Relaxed structures: Bi2O2Te

In Bi2O2Te, every Bi atom was replaced by P, As, In or Sb. Each began in the structure of Bi2O2Te, and the atoms and the lattice relaxed within its symmetry.

Bi2O2Te (I4/mmm), relaxed in HSE12 (our DFT code):
{"group": "I4/mmm", "cell": {"a": 3.96, "c": 12.73}, "sites": [["Bi", "4e", 0, 0, 0.3456], ["O", "4d", 0, 0.5, 0.25], ["Te", "2a", 0, 0, 0]]}

P2O2Te (I4/mmm), unstable to distortion according to a learned potential, relaxed in PBEsol (our DFT code):
{"group": "I4/mmm", "cell": {"a": 3.483, "c": 11.327}, "sites": [["O", "4d", 0, 0.5, 0.25], ["P", "4e", 0, 0, 0.3413], ["Te", "2a", 0, 0, 0]]}

P2O2Te (I4/mmm), unstable to distortion according to a learned potential, relaxed in r2SCAN (our DFT code):
{"group": "I4/mmm", "cell": {"a": 3.509, "c": 11.59}, "sites": [["O", "4d", 0, 0.5, 0.25], ["P", "4e", 0, 0, 0.3391], ["Te", "2a", 0, 0, 0]]}

P2O2Te (I4/mmm), unstable to distortion according to a learned potential, relaxed in SCAN+rVV10 (VASP):
{"group": "I4/mmm", "cell": {"a": 3.48, "c": 11.439}, "sites": [["O", "4d", 0, 0.5, 0.25], ["P", "4e", 0, 0, 0.3408], ["Te", "2a", 0, 0, 0]]}

P2O2Te (I4/mmm), unstable to distortion according to a learned potential, relaxed in HSE12 (our DFT code):
{"group": "I4/mmm", "cell": {"a": 3.465, "c": 11.396}, "sites": [["O", "4d", 0, 0.5, 0.25], ["P", "4e", 0, 0, 0.3392], ["Te", "2a", 0, 0, 0]]}

P2O2Te (I4/mmm), unstable to distortion according to a learned potential, relaxed in HSE06 (our DFT code):
{"group": "I4/mmm", "cell": {"a": 3.476, "c": 11.408}, "sites": [["O", "4d", 0, 0.5, 0.25], ["P", "4e", 0, 0, 0.3394], ["Te", "2a", 0, 0, 0]]}

As2O2Te (I4/mmm), unstable to distortion according to a learned potential, relaxed in PBEsol (our DFT code):
{"group": "I4/mmm", "cell": {"a": 3.635, "c": 11.697}, "sites": [["As", "4e", 0, 0, 0.3439], ["O", "4d", 0, 0.5, 0.25], ["Te", "2a", 0, 0, 0]]}

As2O2Te (I4/mmm), unstable to distortion according to a learned potential, relaxed in SCAN+rVV10 (VASP):
{"group": "I4/mmm", "cell": {"a": 3.636, "c": 11.75}, "sites": [["As", "4e", 0, 0, 0.3442], ["O", "4d", 0, 0.5, 0.25], ["Te", "2a", 0, 0, 0]]}

As2O2Te (I4/mmm), unstable to distortion according to a learned potential, relaxed in HSE12 (our DFT code):
{"group": "I4/mmm", "cell": {"a": 3.617, "c": 11.8}, "sites": [["As", "4e", 0, 0, 0.3417], ["O", "4d", 0, 0.5, 0.25], ["Te", "2a", 0, 0, 0]]}

As2O2Te (I4/mmm), unstable to distortion according to a learned potential, relaxed in HSE06 (our DFT code):
{"group": "I4/mmm", "cell": {"a": 3.624, "c": 11.832}, "sites": [["As", "4e", 0, 0, 0.3419], ["O", "4d", 0, 0.5, 0.25], ["Te", "2a", 0, 0, 0]]}

In2O2Te (I4/mmm), unstable to distortion according to a learned potential, relaxed in PBEsol (our DFT code):
{"group": "I4/mmm", "cell": {"a": 3.839, "c": 11.759}, "sites": [["In", "4e", 0, 0, 0.3386], ["O", "4d", 0, 0.5, 0.25], ["Te", "2a", 0, 0, 0]]}

In2O2Te (I4/mmm), unstable to distortion according to a learned potential, relaxed in r2SCAN (our DFT code):
{"group": "I4/mmm", "cell": {"a": 3.855, "c": 11.889}, "sites": [["In", "4e", 0, 0, 0.3365], ["O", "4d", 0, 0.5, 0.25], ["Te", "2a", 0, 0, 0]]}

In2O2Te (I4/mmm), unstable to distortion according to a learned potential, relaxed in SCAN+rVV10 (VASP):
{"group": "I4/mmm", "cell": {"a": 3.847, "c": 11.744}, "sites": [["In", "4e", 0, 0, 0.338], ["O", "4d", 0, 0.5, 0.25], ["Te", "2a", 0, 0, 0]]}

In2O2Te (I4/mmm), unstable to distortion according to a learned potential, relaxed in HSE12 (our DFT code):
{"group": "I4/mmm", "cell": {"a": 3.831, "c": 11.84}, "sites": [["In", "4e", 0, 0, 0.3361], ["O", "4d", 0, 0.5, 0.25], ["Te", "2a", 0, 0, 0]]}

In2O2Te (I4/mmm), unstable to distortion according to a learned potential, relaxed in HSE06 (our DFT code):
{"group": "I4/mmm", "cell": {"a": 3.841, "c": 11.874}, "sites": [["In", "4e", 0, 0, 0.3362], ["O", "4d", 0, 0.5, 0.25], ["Te", "2a", 0, 0, 0]]}

Sb2O2Te (I4/mmm), unstable to distortion according to a learned potential, relaxed in PBEsol (our DFT code):
{"group": "I4/mmm", "cell": {"a": 3.854, "c": 12.291}, "sites": [["O", "4d", 0, 0.5, 0.25], ["Sb", "4e", 0, 0, 0.3475], ["Te", "2a", 0, 0, 0]]}

Sb2O2Te (I4/mmm), unstable to distortion according to a learned potential, relaxed in SCAN+rVV10 (VASP):
{"group": "I4/mmm", "cell": {"a": 3.841, "c": 12.432}, "sites": [["O", "4d", 0, 0.5, 0.25], ["Sb", "4e", 0, 0, 0.3467], ["Te", "2a", 0, 0, 0]]}

Sb2O2Te (I4/mmm), unstable to distortion according to a learned potential, relaxed in HSE12 (our DFT code):
{"group": "I4/mmm", "cell": {"a": 3.846, "c": 12.348}, "sites": [["O", "4d", 0, 0.5, 0.25], ["Sb", "4e", 0, 0, 0.3457], ["Te", "2a", 0, 0, 0]]}

Sb2O2Te (I4/mmm), unstable to distortion according to a learned potential, relaxed in HSE06 (our DFT code):
{"group": "I4/mmm", "cell": {"a": 3.853, "c": 12.376}, "sites": [["O", "4d", 0, 0.5, 0.25], ["Sb", "4e", 0, 0, 0.346], ["Te", "2a", 0, 0, 0]]}

In2O2Te (I4/mmm), held on the lattice of Bi2O2Te, relaxed in PBEsol (our DFT code):
{"group": "I4/mmm", "cell": {"a": 3.968, "c": 12.624}, "sites": [["In", "4e", 0, 0, 0.3302], ["O", "4d", 0, 0.5, 0.25], ["Te", "2a", 0, 0, 0]]}

In2O2Te (I4/mmm), held on the lattice of Bi2O2Te, relaxed in r2SCAN (our DFT code):
{"group": "I4/mmm", "cell": {"a": 3.989, "c": 12.789}, "sites": [["In", "4e", 0, 0, 0.3279], ["O", "4d", 0, 0.5, 0.25], ["Te", "2a", 0, 0, 0]]}

In2O2Te (I4/mmm), held on the lattice of Bi2O2Te, relaxed in SCAN+rVV10 (VASP):
{"group": "I4/mmm", "cell": {"a": 3.974, "c": 12.716}, "sites": [["In", "4e", 0, 0, 0.3294], ["O", "4d", 0, 0.5, 0.25], ["Te", "2a", 0, 0, 0]]}

In2O2Te (I4/mmm), held on the lattice of Bi2O2Te, relaxed in HSE12 (our DFT code):
{"group": "I4/mmm", "cell": {"a": 3.96, "c": 12.729}, "sites": [["In", "4e", 0, 0, 0.3281], ["O", "4d", 0, 0.5, 0.25], ["Te", "2a", 0, 0, 0]]}

In2O2Te (I4/mmm), held on the lattice of Bi2O2Te, relaxed in HSE06 (our DFT code):
{"group": "I4/mmm", "cell": {"a": 3.968, "c": 12.749}, "sites": [["In", "4e", 0, 0, 0.3283], ["O", "4d", 0, 0.5, 0.25], ["Te", "2a", 0, 0, 0]]}
